Relaxed structures: SnGeO4

In SnGeO4, one Sn atom in 4 was replaced by Al, Ga or In. All runs used one cell of 24 atoms, in which the atoms and the lattice relaxed.

SnGeO4 (P-421m), relaxed in LDA (CP2K):
{"group": "P-42_1m", "cell": {"a": 4.534, "c": 6.05}, "sites": [["Ge", "2c", 0, 0.5, 0.6184], ["O", "4e", 0.1862, 0.3138, 0.859], ["O", "4e", 0.1999, 0.3001, 0.3905], ["Sn", "2c", 0, 0.5, 0.1313]]}

Al substituting for Sn in SnGeO4 (P-421m), 1 in 4, relaxed in r2SCAN (VASP):
24
Lattice="-4.5473 4.5473 0 -4.5521 -4.5521 0 4.5497 0.0024 6.0064" pbc="T T T"
Al -2.276 -2.276 0.777
Sn -2.274 2.274 0.785
O -3.648 -0.904 0.862
O -5.451 0.899 0.862
O -0.859 0.859 0.86
O -3.688 3.688 0.86
O -3.167 -3.167 2.24
O -1.385 -1.385 2.24
Ge -4.55 -0.002 2.252
Ge 0 0 2.276
O -5.909 -1.362 2.377
O -3.19 1.357 2.377
O -0.919 -3.633 3.645
Ge -2.276 -2.276 3.637
O -3.633 -0.919 3.645
O 0.912 -0.912 3.658
O -0.912 0.912 3.658
Ge -2.274 2.274 3.802
O -1.427 -1.427 5.125
O 1.427 1.427 5.125
Sn -4.55 -0.002 5.23
Sn 0 0 5.261
O -3.106 1.442 5.262
O -1.442 3.106 5.262

Al substituting for Sn in SnGeO4 (P-421m), 1 in 4, relaxed in LDA (CP2K):
24
Lattice="-4.4955 4.4955 0 -4.4983 -4.4983 0 4.4969 0.0014 5.9578" pbc="T T T"
Al -2.249 -2.249 0.771
O -0.847 0.847 0.848
Sn -2.248 2.248 0.778
O -3.648 3.648 0.848
O -3.609 -0.889 0.852
O -5.384 0.886 0.852
O -3.128 -3.128 2.227
O -1.37 -1.37 2.227
Ge -4.497 -0.001 2.231
Ge 0 0 2.257
O -5.845 -1.349 2.354
O -3.149 1.347 2.354
O -0.902 -3.596 3.616
Ge -2.249 -2.249 3.607
O -3.596 -0.902 3.616
O 0.898 -0.898 3.631
O -0.898 0.898 3.631
Ge -2.248 2.248 3.773
O -1.411 -1.411 5.09
O 1.411 1.411 5.09
Sn -4.497 -0.001 5.187
Sn 0 0 5.219
O -3.07 1.426 5.216
O -1.426 3.07 5.216

Ga substituting for Sn in SnGeO4 (P-421m), 1 in 4, relaxed in r2SCAN (VASP):
24
Lattice="-4.567 4.567 0 -4.5658 -4.5658 0 4.5664 -0.0006 6.0433" pbc="T T T"
Ga -2.283 -2.283 0.782
Sn -2.283 2.283 0.79
O -3.683 -0.883 0.868
O -5.449 0.884 0.868
O -0.859 0.859 0.864
O -3.708 3.708 0.864
O -3.193 -3.193 2.312
O -1.373 -1.373 2.312
Ge -4.566 0.001 2.272
Ge 0 0 2.296
O -5.933 -1.366 2.384
O -3.2 1.367 2.384
O -0.919 -3.647 3.666
Ge -2.283 -2.283 3.682
O -3.647 -0.919 3.666
O 0.917 -0.917 3.681
O -0.917 0.917 3.681
Ge -2.283 2.283 3.8
O -1.432 -1.432 5.165
O -3.129 1.438 5.237
O 1.432 1.432 5.165
O -1.438 3.129 5.237
Sn -4.566 0.001 5.259
Sn 0 0 5.286

Ga substituting for Sn in SnGeO4 (P-421m), 1 in 4, relaxed in PBEsol (VASP):
24
Lattice="-4.5773 4.5773 0 -4.574 -4.574 0 4.5757 -0.0017 6.0594" pbc="T T T"
Ga -2.287 -2.287 0.784
Sn -2.289 2.289 0.791
O -3.691 -0.883 0.87
O -5.461 0.887 0.87
O -0.86 0.86 0.867
O -3.718 3.718 0.867
O -3.196 -3.196 2.314
O -1.378 -1.378 2.314
Ge -4.576 0.002 2.277
Ge 0 0 2.303
O -5.947 -1.369 2.391
O -3.205 1.373 2.391
O -0.918 -3.656 3.675
Ge -2.287 -2.287 3.689
O -3.656 -0.918 3.675
O 0.917 -0.917 3.692
O -0.917 0.917 3.692
Ge -2.289 2.289 3.812
O -1.436 -1.436 5.178
O 1.436 1.436 5.178
Sn -4.576 0.002 5.272
Sn 0 0 5.302
O -3.134 1.444 5.255
O -1.444 3.134 5.255

Ga substituting for Sn in SnGeO4 (P-421m), 1 in 4, relaxed in LDA (CP2K):
24
Lattice="-4.516 4.516 0 -4.5122 -4.5122 0 4.5141 -0.0019 5.9966" pbc="T T T"
Ga -2.256 -2.256 0.776
Sn -2.258 2.258 0.783
O -3.645 -0.868 0.858
O -0.847 0.847 0.852
O -5.384 0.871 0.858
O -3.669 3.669 0.852
O -3.153 -3.153 2.299
O -1.359 -1.359 2.299
Ge -4.514 0.002 2.252
Ge 0 0 2.278
O -5.869 -1.353 2.362
O -3.159 1.357 2.362
O -0.902 -3.61 3.639
O -3.61 -0.902 3.639
Ge -2.256 -2.256 3.654
O 0.902 -0.902 3.656
O -0.902 0.902 3.656
Ge -2.258 2.258 3.772
O -1.417 -1.417 5.131
O 1.417 1.417 5.131
Sn -4.514 0.002 5.218
Sn 0 0 5.246
O -3.094 1.422 5.193
O -1.422 3.094 5.193

In substituting for Sn in SnGeO4 (P-421m), 1 in 4, relaxed in r2SCAN (VASP):
24
Lattice="-4.6276 4.6276 0 -4.5895 -4.5895 0 4.6085 -0.0191 6.1296" pbc="T T T"
In -2.295 -2.295 0.794
Sn -2.314 2.314 0.802
O -3.761 -0.828 0.882
O -5.456 0.866 0.882
O -0.86 0.86 0.875
O -3.767 3.767 0.875
Ge -4.609 0.019 2.31
O -5.988 -1.36 2.395
Ge 0 0 2.352
O -3.229 1.398 2.395
O -3.241 -3.241 2.471
O -1.348 -1.348 2.471
O -0.912 -3.678 3.71
O -3.678 -0.912 3.71
O 0.93 -0.93 3.743
O -0.93 0.93 3.743
Ge -2.295 -2.295 3.79
Ge -2.314 2.314 3.796
O -3.187 1.44 5.182
O -1.44 3.187 5.182
O -1.442 -1.442 5.264
Sn -4.609 0.019 5.317
Sn 0 0 5.35
O 1.442 1.442 5.264

In substituting for Sn in SnGeO4 (P-421m), 1 in 4, relaxed in LDA (CP2K):
24
Lattice="-4.5802 4.5802 0 -4.5366 -4.5366 0 4.5584 -0.0218 6.0832" pbc="T T T"
In -2.268 -2.268 0.788
Sn -2.29 2.29 0.796
O -3.724 -0.813 0.874
O -0.849 0.849 0.862
O -5.393 0.857 0.874
O -3.731 3.731 0.862
Ge -4.558 0.022 2.29
Ge 0 0 2.335
O -5.927 -1.347 2.375
O -3.189 1.391 2.375
O -3.201 -3.201 2.456
O -1.335 -1.335 2.456
O -0.895 -3.642 3.682
O -3.642 -0.895 3.682
O 0.916 -0.916 3.718
O -0.916 0.916 3.718
Ge -2.268 -2.268 3.763
Ge -2.29 2.29 3.768
O -3.153 1.427 5.141
O -1.427 3.153 5.141
O -1.427 -1.427 5.229
O 1.427 1.427 5.229
Sn -4.558 0.022 5.274
Sn 0 0 5.311
